Relaxed structures from a DFT study of Si on O's site in LiNbO3 (R3c)

They can include metastable forms and reference structures, such as a clean host or a free molecule. Learned potentials proposed many of the starting structures, and made any amorphous part.

A periodic cell (Li38Nb38O113Si, charge +6), relaxed in r2SCAN:
190
Lattice="7.7065 10.3818 4.6279 12.8441 -1.4831 -4.6279 -5.1376 11.8649 -4.6279" pbc="T T T"
O 8.244 9.169 -7.752
O 8.444 11.997 -7.536
Li 10.368 8.865 -6.945
Li 5.01 8.746 -6.768
Si 7.677 13.324 -6.56
Nb 10.313 14.912 -6.307
Nb 10.256 5.989 -6.249
Nb 7.908 10.317 -6.21
Nb 2.598 10.382 -6.224
O 7.057 12.025 -5.505
O 9.102 13.451 -5.487
O 6.864 14.495 -5.502
O 12.193 2.938 -5.363
O 9.238 4.625 -5.384
O 9.585 7.529 -5.371
O 6.723 9.133 -5.404
O 4.293 10.174 -5.373
O 1.92 11.942 -5.374
O 12.151 11.952 -5.367
O 4.153 13.463 -5.352
O 9.567 16.35 -5.363
O 11.848 17.905 -5.352
O 6.814 5.746 -5.33
O 11.923 5.695 -5.304
O 4.482 7.46 -5.329
O 1.6 9.04 -5.323
O 11.851 9.016 -5.335
O -0.873 10.228 -5.327
O 9.468 10.242 -5.297
O 11.883 14.655 -5.333
Li 10.314 3.183 -4.801
Li 5.157 11.857 -4.666
Li 2.574 7.414 -4.602
Li 7.694 7.446 -4.602
Li 12.851 7.409 -4.609
Li 0.045 11.87 -4.616
Li 10.297 11.912 -4.593
Li 7.684 16.29 -4.647
Li 12.826 16.325 -4.595
Nb 10.156 0.268 -4.24
Li 12.842 1.423 -4.17
Nb 12.801 4.446 -3.951
Nb -2.519 13.365 -3.985
Nb 15.366 17.805 -3.973
Nb 7.701 4.469 -3.946
Nb 0.031 8.911 -3.903
Nb 5.116 8.921 -3.871
Nb 10.334 8.85 -3.857
Nb 2.562 13.331 -3.895
Nb 12.798 13.374 -3.939
Nb 10.262 17.796 -3.891
Nb 7.707 13.348 -3.768
O 8.748 3.018 -3.089
O 11.141 4.216 -3.069
O 6.166 7.551 -3.064
O 11.138 13.16 -3.067
O 16.273 13.175 -3.066
O -1.932 14.902 -3.058
O 6.145 16.419 -3.051
O 8.787 -0.179 -3.01
O 5.82 1.549 -3.022
O 3.548 3.098 -3.017
O 6.045 4.265 -3.034
O 8.404 5.943 -3.007
O 13.528 5.88 -2.99
O 3.248 5.985 -3.026
O 1.001 7.543 -3.007
O 11.298 7.474 -3.02
O -1.658 8.713 -3.02
O 3.467 8.723 -2.994
O 8.624 8.69 -3.035
O 13.723 8.673 -3.02
O 10.974 10.418 -3.015
O 16.089 10.44 -2.999
O 0.658 10.466 -3.014
O 5.833 10.47 -3.049
O 8.691 11.946 -3.033
O -1.675 12.018 -2.991
O 3.548 11.975 -3.027
O 13.78 11.956 -3.038
O 0.871 13.151 -3.047
O 6.002 13.199 -3.037
O 3.215 14.897 -3.017
O 8.42 14.894 -3.028
O 13.521 14.885 -3.048
O 11.284 16.433 -3.035
O 0.95 16.458 -3.01
O 16.397 16.532 -3.024
O 3.456 17.62 -3.027
O 8.594 17.628 -3.027
O 13.74 17.651 -3.004
O 10.976 19.33 -3.034
O 11.299 1.384 -2.946
O 13.552 2.788 -2.929
Li 7.691 1.437 -2.294
Li 10.306 5.921 -2.269
Li 15.398 5.947 -2.281
Li -0.026 5.967 -2.33
Li 5.141 5.961 -2.319
Li 12.803 10.314 -2.29
Li 2.553 10.377 -2.279
Li 7.705 10.351 -2.313
Li -0.001 14.797 -2.33
Li 5.12 14.847 -2.308
Li 10.282 14.836 -2.303
Li 15.429 14.867 -2.327
Li 7.74 19.305 -2.29
Nb 10.142 2.987 -1.651
Nb 15.24 11.894 -1.715
Nb 5.181 2.987 -1.615
Nb 2.538 7.399 -1.567
Nb 7.725 7.401 -1.61
Nb 12.855 7.391 -1.559
Nb 17.95 7.383 -1.621
Nb 5.111 11.849 -1.587
Nb 10.303 11.84 -1.576
Nb -0.003 11.871 -1.577
Nb 2.554 16.32 -1.613
Nb 12.848 16.314 -1.607
Nb 7.702 16.354 -1.574
Nb 5.173 20.771 -1.581
O 1.661 20.582 -0.762
O 1.889 0.084 -0.714
O 4.123 1.643 -0.672
O 1.566 2.76 -0.735
O 6.822 2.8 -0.717
O 4.46 4.506 -0.727
O 9.6 4.465 -0.695
O 1.569 6.005 -0.675
O 11.834 6.03 -0.713
O 6.689 6.059 -0.701
O 4.226 7.232 -0.708
O 9.379 7.208 -0.708
O 14.546 7.211 -0.722
O 1.881 8.941 -0.688
O 7.021 8.942 -0.729
O 12.189 8.939 -0.696
O 4.127 10.503 -0.69
O 9.296 10.481 -0.728
O 14.475 10.511 -0.699
O 19.575 10.545 -0.697
O 1.657 11.697 -0.683
O 6.8 11.672 -0.733
O 11.984 11.674 -0.718
O 17.085 11.882 -0.738
O 4.445 13.415 -0.741
O 9.607 13.392 -0.735
O 14.711 13.409 -0.732
O 11.863 14.931 -0.721
O 1.543 14.983 -0.717
O 6.698 14.977 -0.729
O 9.393 16.142 -0.736
O 4.225 16.163 -0.713
O 1.881 17.887 -0.692
O 7.023 17.884 -0.703
O 4.15 19.452 -0.677
O 17.404 8.992 -0.612
Li 2.601 4.393 -0.156
Li 7.695 13.347 -0.199
Li 2.577 13.369 -0.068
Li 5.117 8.898 -0.004
Li 10.288 8.891 0.019
Li 15.427 8.866 0.042
Li 12.849 13.323 0.033
Li 5.143 17.843 0.015
Li 7.697 4.458 0.054
Nb 5.142 5.933 0.675
Nb 7.698 10.318 0.665
Nb 2.543 10.39 0.732
Nb 12.855 10.378 0.731
Nb 10.353 14.847 0.663
Nb 5.092 14.876 0.674
Nb 10.294 5.948 0.756
O 8.406 11.897 1.546
O 6.09 13.443 1.53
O 8.58 14.703 1.521
O 3.364 5.719 1.552
O 5.775 7.463 1.609
O 10.971 7.479 1.627
O 3.56 9.049 1.637
O 8.705 9.029 1.611
O 13.909 9.045 1.589
O 6.046 10.182 1.599
O 11.189 10.202 1.612
O 5.783 16.369 1.617
Li 5.144 11.834 2.045
Li 7.707 7.426 2.294
Li 10.275 11.852 2.294
Nb 7.731 13.402 2.7
Li 7.714 10.383 4.102

A periodic cell (Li16Nb16O47Si, charge +6), relaxed in r2SCAN:
80
Lattice="-5.1376 -8.8986 0 -10.2753 0 0 -5.1376 -2.9662 -9.2559" pbc="T T T"
Nb -12.908 -10.17 -9.195
Li -17.972 -7.436 -9.244
Nb -18.017 -10.317 -8.559
Nb -10.134 -5.991 -8.56
Nb -15.485 -6.013 -8.536
O -17.277 -8.842 -7.652
O -11.936 -6.25 -7.691
Li -12.813 -4.48 -7.663
O -14.836 -4.332 -7.673
O -11.731 -2.805 -7.696
O -14.102 -10.693 -7.567
O -9.388 -10.618 -7.645
O -9.272 -7.392 -7.649
O -14.445 -7.297 -7.594
O -6.854 -6.154 -7.642
O -9.569 -4.499 -7.558
O -12.24 -9.216 -7.55
Li -10.309 -8.961 -6.983
Li -15.476 -8.868 -6.913
Li -7.77 -4.663 -6.8
Si -12.984 -10.287 -6.344
Nb -12.804 -7.261 -6.278
Nb -10.391 -3.048 -6.276
Nb -7.722 -7.481 -6.222
Nb -4.956 -3.086 -6.218
O -11.394 -10.528 -5.698
O -13.671 -9.034 -5.457
O -8.447 -2.835 -5.489
O -16.041 -10.373 -5.372
O -6.145 -4.334 -5.429
O -8.764 -8.831 -5.337
O -16.32 -7.69 -5.325
O -11.201 -7.672 -5.346
O -13.554 -5.897 -5.293
O -8.34 -5.896 -5.334
O -11.244 -4.383 -5.295
O -13.688 -3.083 -5.231
Li -15.464 -6.006 -4.683
Li -10.203 -5.945 -4.708
Li -7.685 -10.321 -4.601
Li -7.652 -1.549 -4.083
Nb -15.387 -8.976 -3.913
Nb -10.249 -8.823 -3.871
Nb -12.811 -4.428 -3.91
Nb -7.663 -4.435 -3.918
O -14.728 -7.407 -3.074
Li -7.623 -7.428 -3.095
O -6.675 -5.785 -3.052
O -9.379 -4.595 -3.141
O -4.154 -1.357 -3.055
O -6.782 -9.156 -3.042
O -11.911 -9.128 -3.005
O -9.549 -7.339 -3.005
O -11.877 -5.872 -3.029
O -4.216 -4.63 -3.016
O -12.139 -2.948 -2.962
O -6.998 -2.932 -2.959
O -9.243 -1.37 -2.965
Li -12.884 -7.516 -2.352
Li -10.216 -2.953 -2.323
Li -5.116 -2.941 -2.328
Nb -10.425 -5.87 -1.714
Nb -5.048 -5.884 -1.691
Nb -2.559 -1.515 -1.627
Nb -7.657 -1.502 -1.528
O -8.559 -5.821 -0.843
O -13.414 -8.817 -0.679
O -8.461 -8.841 -0.698
O -6.052 -7.379 -0.714
O -11.138 -7.22 -0.653
O -13.689 -6.144 -0.73
O -5.796 -4.495 -0.686
O -10.963 -4.331 -0.743
O -3.571 -2.884 -0.727
O -8.721 -2.758 -0.596
O -6.034 -1.72 -0.593
O -11.248 -1.621 -0.637
Li -10.132 -0.07 -0.195
Li -7.646 -4.238 -0.084
Li -5.194 -0.041 -0.029

A periodic cell (Li16Nb16O47Si, charge +6), relaxed in r2SCAN:
80
Lattice="-5.1376 -8.8986 0 -10.2753 0 0 -5.1376 -2.9662 -9.2559" pbc="T T T"
Nb -15.436 -6.101 -8.658
Nb -17.889 -10.324 -8.636
Nb -12.876 -10.346 -8.566
Nb -10.263 -5.876 -8.454
O -14.461 -4.5 -7.798
O -14.551 -10.55 -7.666
O -9.409 -10.463 -7.672
O -17.297 -8.783 -7.676
O -14.384 -7.334 -7.684
O -6.739 -2.901 -7.656
O -12.155 -8.934 -7.574
O -9.199 -7.223 -7.646
O -11.915 -6.191 -7.588
O -6.685 -6.029 -7.589
O -9.633 -4.344 -7.571
O -11.924 -2.777 -7.635
Li -10.252 -8.748 -7.151
Li -12.627 -4.519 -7.03
Li -7.772 -4.466 -6.969
Li -15.428 -8.882 -6.902
Nb -4.984 -3.133 -6.88
Nb -7.681 -7.468 -6.251
Nb -12.939 -7.427 -6.224
Nb -10.264 -2.828 -6.245
O -8.297 -5.786 -5.379
O -11.379 -4.257 -5.38
O -16.166 -10.265 -5.35
O -13.897 -8.779 -5.335
O -8.77 -8.756 -5.347
O -11.179 -7.694 -5.334
O -16.316 -7.584 -5.335
O -13.548 -5.883 -5.304
O -6.034 -3.887 -5.254
O -8.677 -3.075 -5.255
O -3.818 -3.024 -5.237
Li -10.281 -5.865 -4.927
Li -7.766 -10.364 -4.668
Li -15.411 -6.018 -4.598
Li -13.063 -10.329 -4.499
Nb -12.701 -4.482 -3.969
Nb -7.82 -4.501 -3.965
Si -5.12 -3.129 -4.028
Nb -15.474 -8.879 -3.906
Nb -10.286 -8.688 -3.91
O -4.536 -1.638 -3.382
O -4.382 -4.359 -3.152
O -6.674 -2.929 -3.176
O -11.961 -9.098 -3.122
O -6.726 -5.74 -3.057
O -6.903 -9.122 -3.047
O -14.813 -7.315 -3.034
O -11.856 -5.826 -3.021
O -9.425 -4.599 -3.014
O -12.239 -2.906 -3.033
O -9.276 -1.318 -3.031
O -9.517 -7.33 -2.945
Li -12.936 -7.423 -2.381
Li -10.247 -2.906 -2.396
Li -7.64 -7.437 -2.296
Li -5.174 -2.901 -1.762
Nb -10.244 -5.915 -1.588
Nb -5.194 -5.883 -1.596
Nb -7.678 -1.452 -1.608
Nb -2.499 -1.492 -1.558
O -8.394 -8.84 -0.758
O -13.765 -6.095 -0.777
O -8.681 -2.863 -0.837
Li -15.384 -8.834 -0.679
O -13.482 -8.817 -0.749
O -11.241 -7.28 -0.708
O -6.176 -7.242 -0.731
O -8.616 -6.063 -0.657
O -11.035 -4.383 -0.729
O -5.796 -4.364 -0.657
O -3.593 -2.786 -0.698
O -11.14 -1.637 -0.693
O -6.05 -1.643 -0.644
Li -2.695 -4.435 -0.051
Li -7.649 -4.382 -0.004
Li -5.1 -0.018 -0.008

A periodic cell (Li16Nb16O47Si, charge +5, atomic moments summing to 0.9 μB), relaxed in r2SCAN:
80
Lattice="-5.1376 -8.8986 0 -10.2753 0 0 -5.1376 -2.9662 -9.2559" pbc="T T T"
Li -12.814 -7.435 -9.139
Nb -17.879 -10.335 -8.636
Nb -12.959 -10.317 -8.582
Nb -15.461 -6.024 -8.625
Nb -10.285 -5.882 -8.4
O -9.423 -10.457 -7.72
O -17.32 -8.793 -7.659
O -14.639 -4.409 -7.676
O -14.579 -10.541 -7.63
O -12.244 -8.866 -7.593
O -14.447 -7.269 -7.61
O -6.8 -5.989 -7.602
O -9.639 -4.332 -7.56
O -11.94 -2.798 -7.599
O -6.833 -2.824 -7.559
O -9.285 -7.236 -7.538
O -11.956 -6.133 -7.536
Li -10.333 -8.803 -7.357
Li -12.779 -4.482 -6.962
Li -15.429 -8.897 -6.888
Li -7.819 -4.385 -6.924
Nb -5.095 -2.96 -6.738
Nb -7.562 -7.316 -6.333
Nb -12.951 -7.366 -6.185
Nb -10.344 -2.89 -6.214
Li -12.839 -10.395 -5.299
O -16.088 -10.259 -5.301
O -13.862 -8.766 -5.313
O -8.535 -8.798 -5.292
O -16.272 -7.561 -5.318
O -13.594 -5.842 -5.268
O -8.351 -5.816 -5.284
O -11.438 -4.233 -5.309
O -8.688 -3.127 -5.291
O -11.237 -7.685 -5.219
O -10.947 -10.45 -5.102
O -6.034 -4.049 -5.128
O -3.778 -3.006 -5.146
Li -10.35 -5.868 -4.704
Li -5.206 -5.876 -4.609
Li -12.738 -1.541 -4.628
Nb -9.998 -8.802 -4.202
Nb -7.802 -4.48 -3.975
Si -5.227 -2.865 -4.041
Nb -15.407 -8.846 -3.876
Nb -12.857 -4.423 -3.901
O -4.448 -4.224 -3.095
O -4.43 -1.558 -3.07
O -6.818 -9.095 -3.004
O -9.656 -7.4 -2.974
O -14.785 -7.259 -3.012
O -11.94 -5.772 -2.972
O -6.758 -5.732 -2.982
O -9.442 -4.572 -3.001
O -12.22 -2.868 -3.011
O -6.718 -2.821 -3.041
O -9.174 -1.272 -2.986
Li -10.324 -2.892 -2.434
Li -7.707 -7.428 -2.309
Li -13.023 -7.224 -2.187
Nb -10.265 -5.897 -1.656
Li -5.128 -2.932 -1.724
Nb -5.253 -5.874 -1.574
Nb -7.723 -1.627 -1.556
Nb -2.562 -1.486 -1.552
O -13.393 -8.838 -0.844
O -13.798 -6.085 -0.752
O -8.409 -8.822 -0.736
O -11.256 -7.241 -0.672
O -6.161 -7.246 -0.676
O -8.622 -6.082 -0.694
O -10.999 -4.374 -0.677
O -8.667 -2.926 -0.686
O -11.158 -1.635 -0.705
Li -15.335 -8.849 -0.583
O -5.817 -4.363 -0.579
O -3.567 -2.79 -0.607
O -6.055 -1.643 -0.622
Li -2.659 -4.46 -0.076
Li -5.144 -0.015 -0.018

A periodic cell (Li16Nb16O47Si, charge +6), relaxed in HSE06:
80
Lattice="-5.1376 -8.8986 0 -10.2753 0 0 -5.1376 -2.9662 -9.2559" pbc="T T T"
Li -12.833 -7.406 -9.214
Nb -17.934 -10.403 -9.036
Nb -15.447 -6.125 -8.627
Nb -12.935 -10.329 -8.482
Nb -10.363 -5.921 -8.51
Li -10.262 -8.888 -7.657
O -14.53 -10.567 -7.577
O -12.236 -8.848 -7.622
O -14.441 -7.274 -7.633
O -9.318 -7.175 -7.598
O -11.958 -6.204 -7.609
O -6.796 -6.241 -7.596
O -14.69 -4.529 -7.615
O -9.827 -4.305 -7.621
O -6.645 -2.718 -7.544
O -12.146 -2.629 -7.471
O -9.286 -10.521 -7.4
O -17.53 -9.076 -7.442
Li -7.82 -4.414 -7.055
Li -12.743 -4.548 -6.963
Li -15.478 -8.889 -6.933
Nb -5.083 -3.238 -6.546
Si -18.126 -10.368 -6.357
Nb -12.86 -7.455 -6.172
Nb -7.723 -7.345 -6.248
Nb -10.332 -2.99 -6.214
O -16.546 -10.376 -5.433
O -8.619 -9.045 -5.359
O -13.747 -2.809 -5.401
O -13.959 -8.728 -5.324
O -11.228 -7.767 -5.264
O -16.43 -7.619 -5.289
O -13.455 -5.893 -5.31
O -8.401 -5.905 -5.289
O -11.351 -4.267 -5.32
O -6.134 -4.162 -5.286
O -8.752 -3.144 -5.273
Li -10.363 -5.923 -4.792
Li -15.373 -5.913 -4.645
Li -13.13 -10.324 -4.517
Nb -7.685 -4.436 -3.954
Li -2.585 -1.506 -4.05
Nb -15.509 -8.818 -3.873
Nb -10.177 -8.819 -3.831
Nb -12.823 -4.455 -3.847
O -11.853 -9.228 -3.128
O -9.328 -1.272 -3.06
O -14.831 -7.365 -2.988
O -9.574 -7.362 -2.959
O -11.845 -5.775 -3.001
O -6.741 -5.729 -3.001
O -4.225 -4.662 -3.046
O -9.363 -4.643 -2.972
O -7.122 -2.931 -3.004
O -6.79 -9.124 -2.891
Li -12.843 -7.487 -2.946
O -12.252 -2.946 -2.914
O -4.15 -1.299 -2.931
Li -10.315 -2.857 -2.441
Li -5.115 -2.947 -2.358
Li -7.664 -7.438 -2.223
Nb -10.181 -5.816 -1.686
Nb -5.238 -5.86 -1.627
Nb -7.73 -1.577 -1.644
Nb -2.604 -1.492 -1.452
O -13.585 -8.857 -0.754
O -11.238 -7.306 -0.729
O -6.16 -7.155 -0.669
O -8.685 -6.138 -0.653
O -5.801 -4.37 -0.677
O -8.775 -2.824 -0.726
O -6.179 -1.662 -0.662
O -8.317 -8.835 -0.59
O -13.838 -6.073 -0.602
O -11.012 -4.483 -0.634
O -3.65 -2.762 -0.608
O -11.246 -1.728 -0.591
Li -15.535 -8.889 -0.477
Li -5.061 -0.055 -0.072
Li -2.707 -4.374 -0.02

A periodic cell (Li16Nb16O47Si, charge +5, net moment 1 μB), relaxed in HSE06:
80
Lattice="-5.1376 -8.8986 0 -10.2753 0 0 -5.1376 -2.9662 -9.2559" pbc="T T T"
Li -12.846 -7.413 -9.209
Nb -17.97 -10.42 -9.042
Nb -15.403 -6.107 -8.648
Nb -12.935 -10.33 -8.481
Nb -10.366 -5.915 -8.51
O -14.531 -10.564 -7.573
O -12.226 -8.852 -7.625
O -14.405 -7.288 -7.631
O -9.342 -7.179 -7.593
O -11.958 -6.185 -7.609
O -6.834 -6.248 -7.581
O -14.69 -4.505 -7.561
O -9.822 -4.301 -7.616
Li -10.269 -8.874 -7.55
O -6.652 -2.714 -7.542
O -12.143 -2.626 -7.473
O -9.275 -10.514 -7.433
O -17.52 -9.061 -7.435
Li -12.756 -4.534 -6.965
Li -7.808 -4.432 -7.027
Li -15.474 -8.873 -6.946
Nb -5.093 -3.233 -6.52
Si -18.133 -10.352 -6.358
Nb -7.69 -7.312 -6.3
Nb -12.88 -7.447 -6.184
Nb -10.345 -2.983 -6.215
O -16.55 -10.372 -5.424
O -8.635 -9.078 -5.361
O -13.746 -2.792 -5.402
O -13.956 -8.728 -5.319
O -11.224 -7.771 -5.296
O -16.428 -7.624 -5.28
O -13.458 -5.894 -5.303
O -8.401 -5.873 -5.295
O -11.348 -4.27 -5.318
O -6.15 -4.172 -5.287
O -8.764 -3.125 -5.27
Li -10.346 -5.928 -4.77
Li -15.393 -5.91 -4.643
Li -13.142 -10.319 -4.515
Nb -7.729 -4.468 -3.961
Li -2.596 -1.511 -4.046
Nb -15.517 -8.817 -3.875
Nb -10.162 -8.815 -3.86
Nb -12.819 -4.463 -3.847
O -11.848 -9.212 -3.155
O -9.333 -1.274 -3.064
O -14.829 -7.368 -2.983
O -9.563 -7.361 -2.993
O -11.856 -5.797 -3.006
O -6.728 -5.731 -2.995
O -9.366 -4.661 -2.983
O -4.222 -4.659 -3.045
O -7.126 -2.935 -3.007
O -6.797 -9.122 -2.888
Li -12.85 -7.507 -2.929
O -12.25 -2.953 -2.917
O -4.153 -1.301 -2.93
Li -10.306 -2.885 -2.418
Li -5.111 -2.948 -2.367
Li -7.677 -7.431 -2.225
Nb -10.211 -5.843 -1.66
Nb -7.693 -1.597 -1.68
Nb -5.251 -5.861 -1.625
Nb -2.608 -1.492 -1.451
O -13.584 -8.849 -0.765
O -11.243 -7.316 -0.703
O -6.154 -7.17 -0.674
O -8.673 -6.154 -0.656
O -10.989 -4.471 -0.693
O -5.81 -4.371 -0.675
O -8.732 -2.785 -0.718
O -6.144 -1.657 -0.675
O -8.327 -8.843 -0.586
O -13.83 -6.063 -0.612
O -3.642 -2.774 -0.607
O -11.249 -1.72 -0.597
Li -15.524 -8.903 -0.483
Li -5.07 -0.049 -0.06
Li -2.683 -4.372 -0.02

A periodic cell (Li16Nb16O47Si, charge +4), relaxed in HSE06:
80
Lattice="-5.1376 -8.8986 0 -10.2753 0 0 -5.1376 -2.9662 -9.2559" pbc="T T T"
Nb -17.887 -10.315 -8.624
Nb -12.948 -10.296 -8.617
Nb -15.394 -5.953 -8.536
Nb -10.294 -5.886 -8.459
O -14.535 -10.578 -7.676
O -9.384 -10.43 -7.654
O -12.228 -8.892 -7.675
O -17.352 -8.804 -7.678
O -14.382 -7.263 -7.653
O -11.916 -2.726 -7.65
O -9.233 -7.174 -7.623
O -11.897 -6.165 -7.579
O -6.71 -6.109 -7.636
O -14.664 -4.478 -7.575
O -9.682 -4.357 -7.608
O -6.825 -2.809 -7.622
Li -10.295 -8.705 -7.116
Li -15.433 -8.875 -6.951
Li -12.773 -4.464 -6.964
Li -7.782 -4.488 -7.012
Nb -5.163 -2.889 -6.757
Nb -12.921 -7.439 -6.224
Nb -7.689 -7.45 -6.233
Nb -10.261 -2.879 -6.231
O -11.201 -7.812 -5.38
O -8.285 -5.837 -5.363
O -11.372 -4.214 -5.351
O -16.085 -10.306 -5.345
O -13.886 -8.754 -5.337
O -8.708 -8.714 -5.324
O -16.346 -7.626 -5.337
O -13.446 -5.961 -5.263
O -8.693 -3.145 -5.297
O -6.016 -4.188 -5.228
O -13.937 -3.179 -5.229
Li -10.284 -5.909 -4.771
Li -18.006 -10.377 -4.719
Li -15.4 -5.954 -4.721
Li -7.851 -1.475 -4.565
Si -5.121 -3.033 -4.191
Nb -7.705 -4.523 -3.982
Nb -12.757 -4.391 -3.968
Nb -15.441 -8.878 -3.913
Nb -10.299 -8.811 -3.946
O -4.406 -1.636 -3.302
O -4.384 -4.308 -3.175
O -6.706 -2.927 -3.235
O -11.921 -9.133 -3.092
O -6.809 -9.148 -3.026
O -9.644 -7.389 -3.018
O -14.835 -7.344 -3.023
O -6.735 -5.753 -3.009
O -11.862 -5.734 -3.013
O -9.321 -4.642 -3.02
O -12.199 -2.919 -2.99
O -9.254 -1.284 -3.024
Li -12.895 -7.384 -2.406
Li -10.206 -2.929 -2.366
Li -7.707 -7.448 -2.346
Li -5.133 -2.937 -1.843
Nb -5.196 -5.887 -1.59
Nb -10.301 -5.85 -1.636
Nb -2.506 -1.506 -1.557
Nb -7.679 -1.433 -1.6
O -8.358 -8.858 -0.781
O -13.805 -6.1 -0.779
O -8.679 -2.772 -0.773
Li -15.392 -8.839 -0.725
O -13.455 -8.834 -0.739
O -11.288 -7.2 -0.716
O -6.159 -7.2 -0.718
O -8.667 -6.133 -0.716
O -10.902 -4.371 -0.706
O -5.773 -4.375 -0.665
O -3.579 -2.752 -0.684
O -6.068 -1.68 -0.68
O -11.188 -1.648 -0.666
Li -10.257 -8.904 -0.053
Li -7.694 -4.401 -0.033
Li -2.619 -4.41 -0.029

A periodic cell (Li16Nb16O47Si, charge +3, net moment 1 μB), relaxed in HSE06:
80
Lattice="-5.1376 -8.8986 0 -10.2753 0 0 -5.1376 -2.9662 -9.2559" pbc="T T T"
Nb -17.914 -10.386 -8.657
Nb -12.951 -10.279 -8.62
Nb -15.388 -5.962 -8.557
Nb -10.299 -5.885 -8.458
O -14.534 -10.57 -7.673
O -12.225 -8.886 -7.668
O -14.385 -7.266 -7.651
O -11.9 -2.765 -7.652
O -9.442 -10.444 -7.617
O -17.395 -8.764 -7.619
O -9.26 -7.162 -7.607
O -11.911 -6.155 -7.585
O -6.709 -6.094 -7.632
O -14.667 -4.464 -7.606
O -9.677 -4.357 -7.614
O -6.849 -2.814 -7.625
Li -10.279 -8.711 -7.085
Li -15.452 -8.882 -6.959
Li -12.791 -4.457 -6.972
Li -7.796 -4.494 -7.01
Nb -5.189 -2.897 -6.746
Nb -7.64 -7.491 -6.29
Nb -12.92 -7.435 -6.222
Nb -10.271 -2.878 -6.239
O -11.207 -7.801 -5.379
O -8.293 -5.82 -5.361
O -16.089 -10.302 -5.35
O -13.882 -8.752 -5.338
O -8.715 -8.696 -5.298
O -16.327 -7.621 -5.314
O -13.453 -5.959 -5.262
O -11.374 -4.215 -5.344
O -8.696 -3.142 -5.313
O -6.016 -4.21 -5.219
O -13.939 -3.183 -5.226
Li -7.748 -10.363 -4.753
Li -10.266 -5.899 -4.774
Li -15.395 -5.949 -4.708
Li -7.852 -1.482 -4.579
Si -5.15 -3.022 -4.185
Nb -10.275 -8.809 -3.962
Nb -7.719 -4.568 -4.014
Nb -12.767 -4.378 -3.966
Nb -15.444 -8.874 -3.911
O -4.403 -1.638 -3.294
O -4.388 -4.301 -3.167
O -6.693 -2.926 -3.231
O -11.913 -9.128 -3.111
O -9.25 -1.302 -3.053
O -6.813 -9.144 -3.03
O -9.658 -7.378 -3.013
O -14.826 -7.345 -3.023
O -6.73 -5.765 -2.999
O -11.865 -5.726 -3.013
O -9.31 -4.621 -3.018
O -12.195 -2.916 -2.988
Li -12.892 -7.392 -2.42
Li -10.193 -2.934 -2.356
Li -7.711 -7.443 -2.34
Li -5.127 -2.949 -1.838
Nb -10.303 -5.859 -1.64
Nb -5.198 -5.898 -1.587
Nb -7.662 -1.453 -1.649
Nb -2.506 -1.499 -1.555
O -8.37 -8.857 -0.788
O -13.435 -8.844 -0.796
O -13.798 -6.096 -0.791
O -8.685 -2.762 -0.768
O -11.225 -7.152 -0.673
O -6.139 -7.221 -0.703
O -8.63 -6.134 -0.73
O -5.773 -4.383 -0.662
O -10.904 -4.343 -0.715
O -3.571 -2.754 -0.68
O -6.067 -1.685 -0.69
O -11.191 -1.627 -0.665
Li -15.361 -8.846 -0.587
Li -10.261 -8.906 -0.039
Li -7.689 -4.389 -0.049
Li -2.607 -4.422 -0.026

A periodic cell (Li16Nb16O47Si, charge +2), relaxed in HSE06:
80
Lattice="-5.1376 -8.8986 0 -10.2753 0 0 -5.1376 -2.9662 -9.2559" pbc="T T T"
Li -7.73 -7.394 -9.251
Li -12.88 -7.369 -9.235
Nb -17.851 -10.36 -8.609
Nb -12.915 -10.335 -8.556
Nb -15.398 -5.878 -8.495
Nb -10.293 -5.924 -8.523
Li -10.33 -8.854 -8.107
O -14.353 -4.329 -7.906
O -17.324 -8.891 -7.661
O -6.756 -2.907 -7.676
O -11.812 -2.767 -7.654
O -14.48 -10.592 -7.621
O -12.247 -8.876 -7.615
O -9.315 -7.257 -7.648
O -14.453 -7.175 -7.58
O -11.917 -6.184 -7.621
O -6.886 -6.219 -7.593
O -9.7 -4.399 -7.634
O -9.346 -10.453 -7.513
Li -12.676 -4.447 -6.983
Li -15.4 -8.863 -6.889
Li -7.936 -4.556 -6.901
Nb -5.339 -3.603 -6.65
Nb -7.667 -7.334 -6.282
Nb -12.827 -7.385 -6.176
Nb -10.284 -2.951 -6.191
Si -9.467 -10.315 -5.832
O -8.555 -8.991 -5.389
O -13.918 -2.925 -5.417
O -16.001 -10.323 -5.3
O -13.852 -8.688 -5.312
O -16.379 -7.639 -5.304
O -8.45 -5.968 -5.28
O -13.502 -5.805 -5.349
O -6.202 -4.528 -5.285
O -11.351 -4.223 -5.331
O -8.644 -3.228 -5.342
O -11.244 -7.622 -5.238
Li -15.401 -6.018 -4.592
Li -10.313 -5.902 -4.631
Li -7.879 -1.513 -4.525
Li -12.576 -1.474 -4.385
Nb -15.413 -8.866 -3.887
Nb -7.721 -4.484 -3.887
Nb -12.894 -4.427 -3.903
Nb -10.336 -8.833 -3.799
O -11.974 -9.166 -3.064
O -6.757 -9.112 -2.981
O -14.785 -7.334 -3.013
O -9.617 -7.306 -3.008
O -11.913 -5.696 -2.993
O -9.399 -4.642 -3.003
O -4.265 -4.627 -3.025
O -12.266 -2.887 -3.029
O -7.107 -2.946 -3.043
O -9.293 -1.297 -3.007
O -4.184 -1.264 -2.954
O -6.782 -5.785 -2.932
Li -5.174 -2.918 -2.361
Li -12.88 -7.429 -2.319
Li -7.738 -7.445 -2.322
Li -10.303 -2.919 -2.31
Nb -5.162 -5.9 -1.626
Nb -10.273 -5.83 -1.603
Nb -7.745 -1.505 -1.562
Nb -2.608 -1.485 -1.547
O -13.478 -8.824 -0.757
O -8.357 -8.828 -0.704
O -11.309 -7.225 -0.744
O -10.926 -4.397 -0.654
O -8.732 -2.831 -0.74
O -3.591 -2.796 -0.679
O -11.235 -1.695 -0.679
O -6.097 -1.717 -0.703
O -6.123 -7.197 -0.618
O -13.86 -6.127 -0.632
O -8.678 -6.135 -0.644
O -5.798 -4.444 -0.634
Li -15.402 -8.882 -0.331
Li -5.138 -0.032 -0.016
